Relaxed structures: MgZnSe2

In MgZnSe2, one Zn atom in 8 (site 1 of 4) was replaced by Al or Cd. All runs used one cell of 32 atoms, in which the atoms and the lattice relaxed.

MgZnSe2 (Cm), relaxed in r2SCAN+D3(BJ) (our DFT code):
{"group": "Cm", "cell": {"a": 27.64, "b": 4.076, "c": 7.081, "beta": 104.84}, "sites": [["Mg", "2a", 0.0031, 0, 0.3362], ["Mg", "2a", 0.2471, 0, 0.5795], ["Mg", "2a", 0.3743, 0, 0.0411], ["Mg", "2a", 0.3758, 0.5, 0.5415], ["Se", "2a", 0.0328, 0, 0.7094], ["Se", "2a", 0.0337, 0.5, 0.1894], ["Se", "2a", 0.1516, 0, 0.4871], ["Se", "2a", 0.1558, 0.5, 0.9895], ["Se", "2a", 0.2782, 0, 0.9521], ["Se", "2a", 0.28, 0.5, 0.4382], ["Se", "2a", 0.408, 0.5, 0.2401], ["Se", "2a", 0.4099, 0, 0.7442], ["Zn", "2a", 0.0018, 0.5, 0.8353], ["Zn", "2a", 0.1248, 0, 0.7964], ["Zn", "2a", 0.1249, 0.5, 0.2883], ["Zn", "2a", 0.248, 0.5, 0.0817]]}

MgZnSe2 (started in Cm), relaxed in HSE06 (VASP):
32
Lattice="0.0005 8.2289 -0.0015 -1.8193 -4.1158 6.9056 13.9127 -2.0564 -0.0265" pbc="T T T"
Mg 10.347 0.001 0.267
Mg 10.347 4.116 0.266
Zn 6.761 2.058 0.555
Zn 6.761 6.173 0.554
Se 0.581 2.056 1.312
Se 0.582 6.171 1.311
Se 10.907 -2.056 1.636
Se 10.908 2.059 1.635
Zn 2.952 2.058 1.985
Zn 2.952 6.172 1.985
Mg -0.532 -0.001 2.317
Mg -0.532 4.114 2.316
Se 6.995 -2.057 3.021
Se 6.995 2.057 3.02
Se 3.347 0 3.354
Se 3.347 4.115 3.353
Mg 9.474 -2.057 3.72
Mg 9.475 2.057 3.719
Mg 5.834 0 3.993
Mg 5.834 4.115 3.992
Se -0.383 -0.002 4.886
Se -0.383 4.112 4.885
Se 10.035 -4.114 5.113
Se 10.036 0 5.112
Zn 2.026 -0.003 5.487
Zn 2.026 4.112 5.486
Zn -1.474 -2.059 5.766
Zn -1.474 2.055 5.766
Se 6.02 -4.115 6.559
Se 6.02 -0.001 6.558
Se 2.536 -2.059 6.822
Se 2.536 2.055 6.821

MgZnSe2 (started in Cm), relaxed in HSEsol+SOC (our DFT code):
32
Lattice="-0.0002 8.1505 0.0002 -1.8045 -4.075 6.85 13.8068 -2.0379 -0.0255" pbc="T T T"
Mg 10.262 -0.001 0.262
Mg 10.262 4.074 0.262
Zn 6.7 2.038 0.546
Zn 6.7 6.113 0.546
Se 0.593 2.038 1.292
Se 0.593 6.113 1.292
Se 10.833 -2.039 1.625
Se 10.833 2.037 1.625
Zn 2.932 2.037 1.969
Zn 2.932 6.112 1.969
Mg -0.515 0 2.305
Mg -0.515 4.076 2.305
Se 6.939 -2.037 2.982
Se 6.939 2.038 2.982
Se 3.301 0 3.328
Se 3.301 4.075 3.328
Mg 9.402 -2.038 3.691
Mg 9.402 2.037 3.691
Mg 5.776 0.001 3.957
Mg 5.776 4.076 3.957
Se -0.374 0 4.862
Se -0.374 4.076 4.862
Se 9.977 -4.076 5.079
Se 9.977 -0.001 5.079
Zn 2.009 0 5.451
Zn 2.009 4.075 5.451
Zn -1.454 -2.037 5.722
Zn -1.454 2.038 5.722
Se 5.959 -4.075 6.509
Se 5.959 0.001 6.509
Se 2.515 -2.038 6.769
Se 2.515 2.037 6.77

Al substituting for Zn (site 1 of 4) in MgZnSe2 (Cm), 1 in 8, relaxed in r2SCAN (our DFT code):
32
Lattice="-0.0001 8.3437 -0.0001 -1.8214 -4.1719 6.8587 13.8475 -2.0861 -0.0487" pbc="T T T"
Mg 10.26 0.001 0.256
Mg 10.283 4.171 0.262
Zn 6.723 2.087 0.547
Zn 6.733 6.257 0.542
Se 0.569 6.257 1.242
Se 0.564 2.087 1.317
Se 10.847 -2.085 1.597
Se 10.847 2.085 1.599
Zn 2.94 2.088 1.964
Zn 2.983 6.256 1.956
Mg -0.533 0.012 2.289
Mg -0.534 4.16 2.291
Se 6.944 -2.078 3.01
Se 6.941 2.078 3.015
Se 3.29 -0.006 3.293
Se 3.301 4.177 3.294
Mg 9.42 -2.102 3.69
Mg 9.418 2.102 3.691
Mg 5.777 -0.002 3.962
Mg 5.796 4.174 3.961
Se -0.403 -0.024 4.883
Se -0.399 4.196 4.884
Se 9.965 -4.172 5.068
Se 10.067 0 5.071
Zn 2.053 -0.007 5.456
Zn 2.06 4.179 5.455
Zn -1.483 -2.087 5.727
Al -1.371 2.086 5.659
Se 5.938 -4.169 6.529
Se 5.959 -0.003 6.528
Se 2.507 2.084 6.738
Se 2.499 -2.084 6.757

Al substituting for Zn (site 1 of 4) in MgZnSe2 (Cm), 1 in 8, relaxed in PBEsol (our DFT code):
32
Lattice="0 8.2984 0 -1.8185 -4.1492 6.8417 13.8063 -2.0746 -0.0536" pbc="T T T"
Mg 10.218 0.001 0.249
Mg 10.246 4.149 0.25
Zn 6.697 2.076 0.543
Zn 6.702 6.222 0.535
Se 0.584 6.223 1.237
Se 0.578 2.076 1.309
Se 10.822 -2.074 1.59
Se 10.821 2.074 1.592
Zn 2.976 6.222 1.948
Zn 2.941 2.077 1.957
Mg -0.521 0.01 2.289
Mg -0.522 4.139 2.291
Se 6.918 -2.067 2.985
Se 6.917 2.066 2.993
Se 3.263 -0.006 3.282
Se 3.275 4.155 3.284
Mg 9.389 -2.088 3.674
Mg 9.388 2.088 3.676
Mg 5.769 4.151 3.948
Mg 5.75 -0.003 3.95
Se -0.391 -0.045 4.878
Se -0.387 4.194 4.879
Se 9.94 -4.149 5.058
Se 10.044 0 5.058
Zn 2.048 -0.009 5.442
Zn 2.055 4.158 5.442
Al -1.353 2.075 5.64
Zn -1.496 -2.075 5.727
Se 5.9 -4.147 6.513
Se 5.923 -0.003 6.514
Se 2.491 -2.073 6.741
Se 2.492 2.073 6.718

Al substituting for Zn (site 1 of 4) in MgZnSe2 (Cm), 1 in 8, relaxed in r2SCAN+D3(BJ) (our DFT code):
32
Lattice="0 8.3055 -0.0001 -1.8105 -4.1528 6.815 13.763 -2.0765 -0.0489" pbc="T T T"
Mg 10.196 0.001 0.255
Mg 10.222 4.152 0.256
Zn 6.681 2.078 0.544
Zn 6.69 6.228 0.537
Se 0.565 6.229 1.233
Se 0.559 2.077 1.313
Se 10.783 -2.077 1.583
Se 10.782 2.077 1.586
Zn 2.964 6.227 1.943
Zn 2.925 2.079 1.954
Mg -0.527 0.01 2.276
Mg -0.528 4.144 2.277
Se 6.9 -2.068 2.993
Se 6.897 2.068 2.998
Se 3.268 -0.006 3.271
Se 3.28 4.159 3.272
Mg 9.363 -2.091 3.666
Mg 9.361 2.091 3.667
Mg 5.739 -0.003 3.937
Mg 5.76 4.155 3.936
Se -0.4 -0.031 4.853
Se -0.395 4.184 4.854
Se 9.902 -4.153 5.034
Se 10.009 0 5.035
Zn 2.04 -0.008 5.422
Zn 2.047 4.16 5.422
Al -1.355 2.077 5.616
Zn -1.478 -2.078 5.694
Se 5.899 -4.15 6.489
Se 5.921 -0.003 6.488
Se 2.483 -2.075 6.713
Se 2.49 2.075 6.692

Al substituting for Zn (site 1 of 4) in MgZnSe2 (Cm), 1 in 8, relaxed in HSE06 (VASP):
32
Lattice="0.0019 8.3219 -0.0022 -1.8308 -4.1633 6.8982 13.9358 -2.0774 -0.0418" pbc="T T T"
Mg 10.322 0.002 0.257
Mg 10.345 4.162 0.271
Zn 6.774 2.085 0.554
Zn 6.789 6.243 0.551
Se 0.569 2.08 1.318
Se 0.569 6.24 1.264
Se 10.911 -2.075 1.616
Se 10.912 2.079 1.616
Zn 2.967 2.082 1.973
Zn 3.009 6.24 1.975
Mg -0.554 0.016 2.3
Mg -0.554 4.145 2.3
Se 7.002 -2.072 3.033
Se 7.002 2.073 3.034
Se 3.338 -0.002 3.322
Se 3.35 4.163 3.321
Mg 9.477 -2.094 3.712
Mg 9.478 2.093 3.711
Mg 5.832 0.001 3.987
Mg 5.85 4.162 3.983
Se -0.408 0.003 4.897
Se -0.402 4.156 4.894
Se 10.013 -4.162 5.1
Se 10.117 -0.001 5.114
Zn 2.068 -0.005 5.481
Zn 2.076 4.163 5.478
Al -1.42 2.079 5.722
Zn -1.52 -2.085 5.757
Se 5.995 -4.158 6.554
Se 6.019 -0.002 6.554
Se 2.526 -2.08 6.8
Se 2.538 2.079 6.79

Cd substituting for Zn (site 1 of 4) in MgZnSe2 (Cm), 1 in 8, relaxed in r2SCAN (our DFT code):
32
Lattice="-0.0007 8.2495 0.0001 -1.8188 -4.1245 6.9115 13.9612 -2.0635 -0.0145" pbc="T T T"
Mg 10.377 -0.002 0.276
Mg 10.328 4.125 0.301
Zn 6.774 2.059 0.562
Zn 6.751 6.19 0.55
Se 0.6 2.061 1.312
Se 0.629 6.189 1.437
Se 10.952 -2.063 1.648
Se 10.955 2.061 1.645
Zn 2.967 2.058 1.99
Zn 3.002 6.191 2.02
Mg -0.529 0.002 2.319
Mg -0.526 4.123 2.317
Se 6.998 -2.075 3.006
Se 7.016 2.075 3.013
Se 3.392 0.011 3.361
Se 3.37 4.113 3.359
Mg 9.475 -2.092 3.71
Mg 9.491 2.09 3.715
Mg 5.884 0.004 4.004
Mg 5.848 4.12 4.006
Se -0.3 -0.099 4.863
Se -0.311 4.223 4.862
Se 10.098 -4.122 5.136
Se 9.902 -0.004 5.086
Zn 2.082 -0.016 5.494
Zn 2.068 4.14 5.495
Zn -1.46 -2.06 5.779
Cd -1.505 2.059 5.758
Se 6.037 -4.127 6.582
Se 6.007 0.002 6.582
Se 2.565 -2.065 6.842
Se 2.537 2.065 6.825

Cd substituting for Zn (site 1 of 4) in MgZnSe2 (Cm), 1 in 8, relaxed in PBEsol (our DFT code):
32
Lattice="-0.0009 8.2108 0.0001 -1.8116 -4.1051 6.8859 13.9081 -2.0541 -0.014" pbc="T T T"
Mg 10.33 -0.002 0.272
Mg 10.282 4.105 0.301
Zn 6.719 6.161 0.544
Zn 6.742 2.049 0.556
Se 0.612 2.051 1.298
Se 0.64 6.16 1.419
Se 10.919 -2.052 1.643
Se 10.922 2.05 1.64
Zn 2.961 2.047 1.982
Zn 2.997 6.162 2.011
Mg -0.516 0.004 2.315
Mg -0.511 4.102 2.312
Se 6.969 -2.067 2.983
Se 6.989 2.067 2.991
Se 3.365 0.011 3.35
Se 3.338 4.094 3.345
Mg 9.439 -2.085 3.695
Mg 9.457 2.083 3.701
Mg 5.857 0.005 3.988
Mg 5.815 4.1 3.99
Se -0.297 -0.096 4.858
Se -0.309 4.2 4.856
Se 10.074 -4.103 5.124
Se 9.873 -0.004 5.072
Zn 2.074 -0.014 5.479
Zn 2.059 4.119 5.481
Cd -1.502 2.049 5.734
Zn -1.45 -2.051 5.757
Se 6 -4.108 6.562
Se 5.971 0.002 6.562
Se 2.554 -2.056 6.817
Se 2.527 2.055 6.8

Cd substituting for Zn (site 1 of 4) in MgZnSe2 (Cm), 1 in 8, relaxed in r2SCAN+D3(BJ) (our DFT code):
32
Lattice="-0.0008 8.2017 0.0001 -1.8082 -4.1005 6.8719 13.8883 -2.0518 -0.0124" pbc="T T T"
Mg 10.321 -0.002 0.275
Mg 10.271 4.101 0.302
Zn 6.714 6.154 0.546
Zn 6.738 2.046 0.558
Se 0.599 2.049 1.306
Se 0.627 6.153 1.429
Se 10.897 -2.05 1.641
Se 10.9 2.049 1.637
Zn 2.954 2.046 1.98
Zn 2.989 6.155 2.01
Mg -0.526 0.003 2.306
Mg -0.523 4.098 2.304
Se 6.961 -2.064 2.989
Se 6.98 2.064 2.997
Se 3.377 0.011 3.344
Se 3.353 4.089 3.341
Mg 9.424 -2.082 3.689
Mg 9.441 2.08 3.695
Mg 5.856 0.005 3.983
Mg 5.817 4.096 3.985
Se -0.296 -0.098 4.835
Se -0.308 4.198 4.834
Se 10.047 -4.098 5.109
Se 9.846 -0.004 5.058
Zn 2.074 -0.015 5.464
Zn 2.059 4.115 5.465
Zn -1.453 -2.048 5.746
Cd -1.501 2.046 5.722
Se 6.007 -4.103 6.545
Se 5.977 0.002 6.545
Se 2.553 -2.054 6.803
Se 2.524 2.053 6.786

Cd substituting for Zn (site 1 of 4) in MgZnSe2 (Cm), 1 in 8, relaxed in HSE06 (VASP):
32
Lattice="-0.0001 8.2763 -0.0016 -1.8244 -4.1395 6.9312 13.9772 -2.0693 -0.0206" pbc="T T T"
Mg 10.393 -0.001 0.274
Mg 10.347 4.14 0.295
Zn 6.791 2.066 0.562
Zn 6.77 6.211 0.551
Se 0.587 2.067 1.32
Se 0.615 6.208 1.442
Se 10.957 -2.068 1.647
Se 10.96 2.07 1.643
Zn 2.971 2.065 1.996
Zn 3.005 6.21 2.022
Mg -0.538 0.002 2.323
Mg -0.535 4.135 2.32
Se 7.006 -2.081 3.021
Se 7.023 2.081 3.027
Se 3.406 0.009 3.37
Se 3.385 4.127 3.366
Mg 9.485 -2.096 3.717
Mg 9.499 2.095 3.721
Mg 5.898 0.004 4.016
Mg 5.864 4.134 4.017
Se -0.312 -0.096 4.867
Se -0.322 4.229 4.865
Se 10.09 -4.136 5.139
Se 9.907 -0.003 5.092
Zn 2.083 -0.018 5.503
Zn 2.07 4.151 5.504
Zn -1.472 -2.069 5.791
Cd -1.511 2.064 5.775
Se 6.051 -4.141 6.593
Se 6.024 0.001 6.593
Se 2.539 2.07 6.84
Se 2.564 -2.074 6.858

Cd substituting for Zn (site 1 of 4) in MgZnSe2 (Cm), 1 in 8, relaxed in HSEsol+SOC (our DFT code):
32
Lattice="-0.0008 8.198 0.0003 -1.8089 -4.0986 6.873 13.8699 -2.0509 -0.0185" pbc="T T T"
Mg 10.306 -0.003 0.27
Mg 10.26 4.098 0.296
Zn 6.707 6.152 0.543
Zn 6.729 2.046 0.554
Se 0.6 2.049 1.301
Se 0.626 6.151 1.42
Se 10.882 -2.05 1.636
Se 10.885 2.047 1.633
Zn 2.952 2.044 1.978
Zn 2.985 6.152 2.007
Mg -0.521 0.004 2.309
Mg -0.518 4.096 2.307
Se 6.95 -2.061 2.982
Se 6.968 2.063 2.99
Se 3.362 0.01 3.342
Se 3.339 4.088 3.339
Mg 9.413 -2.079 3.687
Mg 9.429 2.076 3.692
Mg 5.843 0.005 3.98
Mg 5.806 4.095 3.982
Se -0.303 -0.091 4.841
Se -0.314 4.191 4.841
Se 10.034 -4.097 5.106
Se 9.846 -0.004 5.059
Zn 2.067 -0.014 5.465
Zn 2.053 4.112 5.466
Zn -1.451 -2.047 5.746
Cd -1.495 2.047 5.726
Se 5.989 -4.101 6.543
Se 5.962 0.003 6.543
Se 2.544 -2.053 6.802
Se 2.518 2.051 6.786
